Relaxed structures: CaSiO3

In CaSiO3, every O atom was replaced by S or Se. Each began in the structure of CaSiO3, and the atoms and the lattice relaxed within its symmetry.

CaSiO3 (Pm-3m), relaxed in r2SCAN (our DFT code):
{"group": "Pm-3m", "cell": {"a": 3.571}, "sites": [["Ca", "1a", 0, 0, 0], ["O", "3c", 0, 0.5, 0.5], ["Si", "1b", 0.5, 0.5, 0.5]]}

CaSiO3 (Pm-3m), relaxed in GAM (VASP):
{"group": "Pm-3m", "cell": {"a": 3.609}, "sites": [["Ca", "1a", 0, 0, 0], ["O", "3c", 0, 0.5, 0.5], ["Si", "1b", 0.5, 0.5, 0.5]]}

CaSiO3 (Pm-3m), relaxed in WC (Quantum ESPRESSO):
{"group": "Pm-3m", "cell": {"a": 3.577}, "sites": [["Ca", "1a", 0, 0, 0], ["O", "3c", 0, 0.5, 0.5], ["Si", "1b", 0.5, 0.5, 0.5]]}

CaSiO3 (Pm-3m), relaxed in r2SCAN+D3(BJ)-ATM (our DFT code):
{"group": "Pm-3m", "cell": {"a": 3.563}, "sites": [["Ca", "1a", 0, 0, 0], ["O", "3c", 0, 0.5, 0.5], ["Si", "1b", 0.5, 0.5, 0.5]]}

CaSiS3 (Pm-3m), unstable to distortion according to a learned potential, relaxed in r2SCAN (our DFT code):
{"group": "Pm-3m", "cell": {"a": 4.595}, "sites": [["Ca", "1a", 0, 0, 0], ["S", "3c", 0, 0.5, 0.5], ["Si", "1b", 0.5, 0.5, 0.5]]}

CaSiS3 (Pm-3m), unstable to distortion according to a learned potential, relaxed in PBEsol (our DFT code):
{"group": "Pm-3m", "cell": {"a": 4.561}, "sites": [["Ca", "1a", 0, 0, 0], ["S", "3c", 0, 0.5, 0.5], ["Si", "1b", 0.5, 0.5, 0.5]]}

CaSiS3 (Pm-3m), unstable to distortion according to a learned potential, relaxed in GAM (VASP):
{"group": "Pm-3m", "cell": {"a": 4.589}, "sites": [["Ca", "1a", 0, 0, 0], ["S", "3c", 0, 0.5, 0.5], ["Si", "1b", 0.5, 0.5, 0.5]]}

CaSiS3 (Pm-3m), unstable to distortion according to a learned potential, relaxed in WC (Quantum ESPRESSO):
{"group": "Pm-3m", "cell": {"a": 4.571}, "sites": [["Ca", "1a", 0, 0, 0], ["S", "3c", 0, 0.5, 0.5], ["Si", "1b", 0.5, 0.5, 0.5]]}

CaSiS3 (Pm-3m), unstable to distortion according to a learned potential, relaxed in r2SCAN+D3(BJ)-ATM (our DFT code):
{"group": "Pm-3m", "cell": {"a": 4.573}, "sites": [["Ca", "1a", 0, 0, 0], ["S", "3c", 0, 0.5, 0.5], ["Si", "1b", 0.5, 0.5, 0.5]]}

CaSiS3 (Pm-3m), unstable to distortion according to a learned potential, relaxed in HISS (our DFT code):
{"group": "Pm-3m", "cell": {"a": 4.562}, "sites": [["Ca", "1a", 0, 0, 0], ["S", "3c", 0, 0.5, 0.5], ["Si", "1b", 0.5, 0.5, 0.5]]}

CaSiS3 (Pm-3m), unstable to distortion according to a learned potential, relaxed in HSE06 (our DFT code):
{"group": "Pm-3m", "cell": {"a": 4.577}, "sites": [["Ca", "1a", 0, 0, 0], ["S", "3c", 0, 0.5, 0.5], ["Si", "1b", 0.5, 0.5, 0.5]]}

CaSiSe3 (Pm-3m), unstable to distortion according to a learned potential, relaxed in PBEsol (our DFT code):
{"group": "Pm-3m", "cell": {"a": 4.851}, "sites": [["Ca", "1a", 0, 0, 0], ["Se", "3c", 0, 0.5, 0.5], ["Si", "1b", 0.5, 0.5, 0.5]]}

CaSiSe3 (Pm-3m), unstable to distortion according to a learned potential, relaxed in GAM (VASP):
{"group": "Pm-3m", "cell": {"a": 4.939}, "sites": [["Ca", "1a", 0, 0, 0], ["Se", "3c", 0, 0.5, 0.5], ["Si", "1b", 0.5, 0.5, 0.5]]}

CaSiSe3 (Pm-3m), unstable to distortion according to a learned potential, relaxed in WC (Quantum ESPRESSO):
{"group": "Pm-3m", "cell": {"a": 4.863}, "sites": [["Ca", "1a", 0, 0, 0], ["Se", "3c", 0, 0.5, 0.5], ["Si", "1b", 0.5, 0.5, 0.5]]}

CaSiSe3 (Pm-3m), unstable to distortion according to a learned potential, relaxed in r2SCAN+D3(BJ)-ATM (our DFT code):
{"group": "Pm-3m", "cell": {"a": 4.869}, "sites": [["Ca", "1a", 0, 0, 0], ["Se", "3c", 0, 0.5, 0.5], ["Si", "1b", 0.5, 0.5, 0.5]]}

CaSiSe3 (Pm-3m), unstable to distortion according to a learned potential, relaxed in HISS (our DFT code):
{"group": "Pm-3m", "cell": {"a": 4.859}, "sites": [["Ca", "1a", 0, 0, 0], ["Se", "3c", 0, 0.5, 0.5], ["Si", "1b", 0.5, 0.5, 0.5]]}

CaSiSe3 (Pm-3m), unstable to distortion according to a learned potential, relaxed in HSE06 (our DFT code):
{"group": "Pm-3m", "cell": {"a": 4.873}, "sites": [["Ca", "1a", 0, 0, 0], ["Se", "3c", 0, 0.5, 0.5], ["Si", "1b", 0.5, 0.5, 0.5]]}
